Crystal record: TiMo2ReS8 (P3m1)

The starting structure is that of MoS2 (P6_3/mmc), with 1/4 of the Mo replaced by Ti and 1/4 of the Mo replaced by Re in one ordered arrangement.

Method
Structure relaxed by PBE+D3(BJ) in the program GPAW. Also run on that structure: r2SCAN+rVV10 (VASP).

Computing times, on virtual CPUs of a shared server
Method | k-points | One run
PBE+D3(BJ) (GPAW) | 11×11×1 | 3.4 min on 8 CPUs
r2SCAN+rVV10 (VASP) | 11×11×1 | not given
One run is the wall time to compute the 12-atom cell from scratch, at fixed geometry with those k-points, plus any analysis of its bands, orbitals and charges, which differs between methods.

A machine-learned potential finds that this structure, once disturbed, distorts and gains at least 11 meV per atom. The density of states is a broadened average over interpolated bands, and can be 20% or more from the value at the Fermi level itself. The orbitals' densities at the program's own Fermi level add up to more than the PBE+D3(BJ) density of states. Two such values in three are over 10% too low, and some by half. The formation energy's elemental references include the S8 molecule. The spins were started parallel, and another order may lie lower.

Structure
The crystal is trigonal (P3m1). Its primitive cell in POSCAR format:
TiMo2ReS8
1.0
3.1951 0 0
-1.5976 2.767 0
0 0 23.6221
S Ti Mo Re
8 1 2 1
Direct
0 0 0.3063
0.6667 0.3333 0.1918
0 0 0.4361
0.6667 0.3333 0.0636
0 0 0.8115
0.6667 0.3333 0.6894
0 0 0.9428
0.6667 0.3333 0.5581
0.6667 0.3333 0.3719
0 0 0.6238
0.6667 0.3333 0.8772
0 0 0.1274

Properties
Property | Method and value
Formation energy (eV/atom) | PBE+D3(BJ) gives −0.927
Spin moment per atom (μB) | PBE+D3(BJ) gives 0.03, r2SCAN+rVV10 gives 0.07
Volume per atom (Å³) | PBE+D3(BJ) gives 17.40
Density of states within 0.4 eV of E_F (states/eV per atom) | PBE+D3(BJ) gives 0.31, r2SCAN+rVV10 gives 0.25

It has no band gap in PBE+D3(BJ), and the states at the Fermi level are mainly Re d and Ti d.